Relaxed structures: ZnSnO3

In ZnSnO3, one Zn atom in 8 was replaced by Mo, Ru or W. All runs used one cell of 40 atoms, in which the atoms and the lattice relaxed.

Mo substituting for Zn in ZnSnO3 (R-3), 1 in 8, spin-polarized, relaxed in r2SCAN:
{"group": "R3", "cell": {"a": 10.67, "c": 14.146}, "sites": [["Mo", "3a", 0, 0, 0.8507], ["O", "9b", 0.0041, 0.35, 0.748], ["O", "9b", 0.014, 0.829, 0.0832], ["O", "9b", 0.0177, 0.6816, 0.5873], ["O", "9b", 0.0185, 0.1847, 0.584], ["O", "9b", 0.1493, 0.1488, 0.7478], ["O", "9b", 0.1537, 0.0047, 0.2524], ["O", "9b", 0.1648, 0.4862, 0.5872], ["O", "9b", 0.1726, 0.6854, 0.0824], ["Sn", "3a", 0, 0, 0.349], ["Sn", "3a", 0, 0, 0.6383], ["Sn", "9b", 0.1665, 0.8327, 0.6851], ["Sn", "9b", 0.1665, 0.8323, 0.9847], ["Zn", "3a", 0, 0, 0.1342], ["Zn", "9b", 0.0043, 0.5032, 0.8656], ["Zn", "9b", 0.0082, 0.5029, 0.1348]]}

Mo substituting for Zn in ZnSnO3 (R-3), 1 in 8, spin-polarized, relaxed in PBEsol:
{"group": "R3", "cell": {"a": 10.682, "c": 14.099}, "sites": [["Mo", "3a", 0, 0, 0.8508], ["O", "9b", 0.0032, 0.35, 0.7487], ["O", "9b", 0.0149, 0.8295, 0.084], ["O", "9b", 0.0178, 0.6828, 0.5866], ["O", "9b", 0.0185, 0.1858, 0.5834], ["O", "9b", 0.1484, 0.1471, 0.7492], ["O", "9b", 0.1532, 0.0045, 0.2514], ["O", "9b", 0.1673, 0.4882, 0.5863], ["O", "9b", 0.172, 0.6855, 0.083], ["Sn", "3a", 0, 0, 0.3494], ["Sn", "3a", 0, 0, 0.6374], ["Sn", "9b", 0.1662, 0.8322, 0.9838], ["Sn", "9b", 0.1664, 0.8329, 0.6861], ["Zn", "3a", 0, 0, 0.1341], ["Zn", "9b", 0.0043, 0.503, 0.8654], ["Zn", "9b", 0.008, 0.5032, 0.1349]]}

Mo substituting for Zn in ZnSnO3 (R-3), 1 in 8, spin-polarized, relaxed in HSE06:
{"group": "R3", "cell": {"a": 10.656, "c": 14.198}, "sites": [["Mo", "3a", 0, 0, 0.8501], ["O", "9b", 0.0008, 0.8515, 0.7478], ["O", "9b", 0.0051, 0.3503, 0.7471], ["O", "9b", 0.0134, 0.8279, 0.0827], ["O", "9b", 0.0176, 0.6809, 0.5883], ["O", "9b", 0.0189, 0.1842, 0.5846], ["O", "9b", 0.1545, 0.0057, 0.2531], ["O", "9b", 0.1651, 0.4871, 0.588], ["O", "9b", 0.1733, 0.6856, 0.0816], ["Sn", "3a", 0, 0, 0.3484], ["Sn", "3a", 0, 0, 0.6392], ["Sn", "9b", 0.1664, 0.8325, 0.6843], ["Sn", "9b", 0.1664, 0.8326, 0.9852], ["Zn", "3a", 0, 0, 0.1334], ["Zn", "9b", 0.0046, 0.5034, 0.866], ["Zn", "9b", 0.0083, 0.5028, 0.1343]]}

Ru substituting for Zn in ZnSnO3 (R-3), 1 in 8, spin-polarized, relaxed in r2SCAN:
{"group": "R3", "cell": {"a": 10.621, "c": 14.052}, "sites": [["O", "9b", 0.0013, 0.8488, 0.7483], ["O", "9b", 0.003, 0.3503, 0.7488], ["O", "9b", 0.0145, 0.8295, 0.0827], ["O", "9b", 0.0169, 0.6815, 0.5866], ["O", "9b", 0.0172, 0.1811, 0.5856], ["O", "9b", 0.1534, 0.0045, 0.2518], ["O", "9b", 0.1627, 0.4822, 0.586], ["O", "9b", 0.1713, 0.6846, 0.0818], ["Ru", "3a", 0, 0, 0.8488], ["Sn", "3a", 0, 0, 0.3495], ["Sn", "3a", 0, 0, 0.646], ["Sn", "9b", 0.0003, 0.5007, 0.6498], ["Sn", "9b", 0.1668, 0.3347, 0.6847], ["Zn", "3a", 0, 0, 0.1336], ["Zn", "9b", 0.0019, 0.5009, 0.8649], ["Zn", "9b", 0.0037, 0.5014, 0.1365]]}

Ru substituting for Zn in ZnSnO3 (R-3), 1 in 8, spin-polarized, relaxed in PBEsol:
{"group": "R3", "cell": {"a": 10.641, "c": 14.008}, "sites": [["O", "9b", 0, 0.8515, 0.7503], ["O", "9b", 0.002, 0.3501, 0.7492], ["O", "9b", 0.0155, 0.83, 0.0838], ["O", "9b", 0.0169, 0.6832, 0.5864], ["O", "9b", 0.0176, 0.183, 0.5845], ["O", "9b", 0.1531, 0.0045, 0.2507], ["O", "9b", 0.1672, 0.4862, 0.5849], ["O", "9b", 0.1709, 0.6848, 0.0823], ["Ru", "3a", 0, 0, 0.8492], ["Sn", "3a", 0, 0, 0.3498], ["Sn", "3a", 0, 0, 0.6432], ["Sn", "9b", 0.0007, 0.5011, 0.6489], ["Sn", "9b", 0.1667, 0.3343, 0.6862], ["Zn", "3a", 0, 0, 0.1334], ["Zn", "9b", 0.0026, 0.5012, 0.8647], ["Zn", "9b", 0.0046, 0.5022, 0.1363]]}

W substituting for Zn in ZnSnO3 (R-3), 1 in 8, spin-polarized, relaxed in r2SCAN:
{"group": "R3", "cell": {"a": 10.677, "c": 14.225}, "sites": [["O", "9b", 0.0028, 0.6575, 0.2606], ["O", "9b", 0.009, 0.3514, 0.7455], ["O", "9b", 0.0125, 0.8253, 0.0865], ["O", "9b", 0.0265, 0.2168, 0.5759], ["O", "9b", 0.1543, 0.1538, 0.7589], ["O", "9b", 0.1567, 0.0115, 0.2525], ["O", "9b", 0.1602, 0.0072, 0.927], ["O", "9b", 0.1765, 0.1558, 0.4171], ["Sn", "3a", 0, 0, 0.3453], ["Sn", "3a", 0, 0, 0.5969], ["Sn", "9b", 0.0024, 0.5012, 0.6538], ["Sn", "9b", 0.0055, 0.5062, 0.3517], ["W", "3a", 0, 0, 0.846], ["Zn", "3a", 0, 0, 0.1273], ["Zn", "9b", 0.0093, 0.502, 0.1315], ["Zn", "9b", 0.012, 0.5049, 0.8673]]}

W substituting for Zn in ZnSnO3 (R-3), 1 in 8, spin-polarized, relaxed in PBEsol:
{"group": "R3", "cell": {"a": 10.71, "c": 14.214}, "sites": [["O", "9b", 0.0051, 0.6582, 0.2604], ["O", "9b", 0.0086, 0.3517, 0.7456], ["O", "9b", 0.0127, 0.8255, 0.0867], ["O", "9b", 0.027, 0.2191, 0.5754], ["O", "9b", 0.1529, 0.1486, 0.7618], ["O", "9b", 0.1558, 0.0066, 0.925], ["O", "9b", 0.1567, 0.012, 0.2513], ["O", "9b", 0.1763, 0.1554, 0.4183], ["Sn", "3a", 0, 0, 0.3449], ["Sn", "3a", 0, 0, 0.5932], ["Sn", "9b", 0.0024, 0.502, 0.6533], ["Sn", "9b", 0.0081, 0.5081, 0.3533], ["W", "3a", 0, 0, 0.847], ["Zn", "3a", 0, 0, 0.1269], ["Zn", "9b", 0.0116, 0.5029, 0.1308], ["Zn", "9b", 0.0127, 0.5046, 0.8674]]}

W substituting for Zn in ZnSnO3 (R-3), 1 in 8, spin-polarized, relaxed in HSE06:
{"group": "R3", "cell": {"a": 10.662, "c": 14.274}, "sites": [["O", "9b", 0.0009, 0.8462, 0.759], ["O", "9b", 0.0026, 0.6581, 0.2621], ["O", "9b", 0.0085, 0.3234, 0.0778], ["O", "9b", 0.012, 0.8246, 0.0859], ["O", "9b", 0.0278, 0.2182, 0.5758], ["O", "9b", 0.1575, 0.0125, 0.2534], ["O", "9b", 0.1592, 0.0063, 0.9276], ["O", "9b", 0.176, 0.155, 0.4164], ["Sn", "3a", 0, 0, 0.3449], ["Sn", "3a", 0, 0, 0.5969], ["Sn", "9b", 0.0027, 0.5013, 0.6543], ["Sn", "9b", 0.0055, 0.5063, 0.3511], ["W", "3a", 0, 0, 0.8459], ["Zn", "3a", 0, 0, 0.1256], ["Zn", "9b", 0.0093, 0.5019, 0.131], ["Zn", "9b", 0.0126, 0.5048, 0.8678]]}
